Trigonal Ga3AlAs3Sb from first principles

The starting structure is that of GaAs (P6_3mc), with 1/4 of the Ga replaced by Al and 1/4 of the As replaced by Sb in one ordered arrangement.

How was it computed?
PBEsol: plane-wave DFT (VASP), gave the structure
HSE06: hybrid DFT (VASP), at the PBEsol geometry
PET-OMat-S: machine-learned potential, relaxed for itself

Computing times, on virtual CPUs of a shared server
Method | k-points | One run
PBEsol (VASP) | 7×7×2 | not given
r2SCAN (GPAW) | 7×7×2 | 1.9 min on 2 CPUs
HSE06 (VASP) | 4×4×1 | not given
PET-OMat-S | n/a | under 1 s on 1 CPU
One run is the wall time to compute the 8-atom cell from scratch, at fixed geometry with those k-points, plus any analysis of its bands, orbitals and charges, which differs between methods.

Where are the atoms?
data_Ga3AlAs3Sb
_symmetry_space_group_name_H-M 'P3m1'
_symmetry_Int_Tables_number 156
_cell_length_a 4.081
_cell_length_b 4.081
_cell_length_c 13.473
_cell_angle_alpha 90
_cell_angle_beta 90
_cell_angle_gamma 120
loop_
_atom_site_label
_atom_site_fract_x
_atom_site_fract_y
_atom_site_fract_z
Al1 0.3333 0.6667 0.5131
Ga1 0.6667 0.3333 0.2375
Ga2 0.3333 0.6667 0.9962
Ga3 0.6667 0.3333 0.7547
As1 0.3333 0.6667 0.1794
As2 0.3333 0.6667 0.6958
As3 0.6667 0.3333 0.9377
Sb1 0.6667 0.3333 0.4336

Al has 1 As at 2.46 and 3 Sb at 2.59 Å.

What is known of its stability?
At 0 K, PBEsol finds no imaginary vibration at the zone centre.

What does the calculation predict?
Band gap (eV): PBEsol gives 0.00, HSE06 gives 0.38
Formation energy (eV/atom): PBEsol gives −0.227, PET-OMat-S gives −0.262
Volume per atom (Å³): PBEsol gives 24.29, PET-OMat-S gives 25.43
Bulk modulus (GPa): PBEsol gives 63, PET-OMat-S gives 53
Highest TO phonon at Γ (cm⁻¹): PBEsol gives 363, PET-OMat-S gives 346

It has no band gap in PBEsol.